Relaxed structures: GeSi5N8

The amount of C in GeSi5N8 was varied, by putting it in place of one N atom (next to 4 Si) in cells of 28 and 14 atoms. In each cell the atoms and the lattice relaxed.

C substituting for N (next to 4 Si) in GeSi5N8 (R-3m), 6.25% C, spin-polarized, relaxed in PBE (GPAW):
28
Lattice="-5.5766 0 0 2.7883 -4.8295 0 2.7883 -1.6098 9.2405" pbc="T T T"
Si -2.788 -1.61 0.57
N -2.788 -3.28 1.21
N 0 -3.22 1.238
N -4.234 -0.775 1.21
N -1.342 -0.775 1.21
Si -1.395 -4.025 2.277
Si 1.395 -4.025 2.277
Si 0 -1.609 2.277
N 0 -4.764 3.383
C 2.788 -4.829 3.417
N -1.338 -2.447 3.383
N 1.338 -2.447 3.383
Si -2.788 -1.61 4.036
Ge 0 -3.22 4.628
Si 2.788 -4.829 5.277
N -1.325 -3.984 5.887
N 1.325 -3.984 5.887
N 0 -1.69 5.887
N -2.788 -1.61 5.868
Si 0 -4.823 6.937
Si -1.389 -2.418 6.937
Si 1.389 -2.418 6.937
N 1.335 -5.668 8.002
N 4.241 -5.668 8.002
N 0 -3.22 8.005
N 2.788 -3.152 8.002
Si 2.788 -4.829 8.632
Ge -2.788 -1.61 9.228

C substituting for N (next to 4 Si) in GeSi5N8 (R-3m), 12.5% C, spin-polarized, relaxed in PBE (GPAW):
14
Lattice="5.5807 0 0 -2.7904 -4.8331 0 0 3.222 -4.6636" pbc="T T T"
Si 2.79 1.611 -4.023
N -1.459 -2.379 -3.411
N 1.459 -2.379 -3.411
N 2.79 -0.074 -3.411
N 0 0 -3.41
Si -1.4 -0.808 -2.359
Si 1.4 -0.808 -2.359
Si 0 1.617 -2.359
N 0 -1.545 -1.251
N 1.338 0.773 -1.251
N 4.242 0.773 -1.251
C 2.79 -1.611 -1.207
Si 0 -3.222 -0.603
Ge 0 0 -0.007
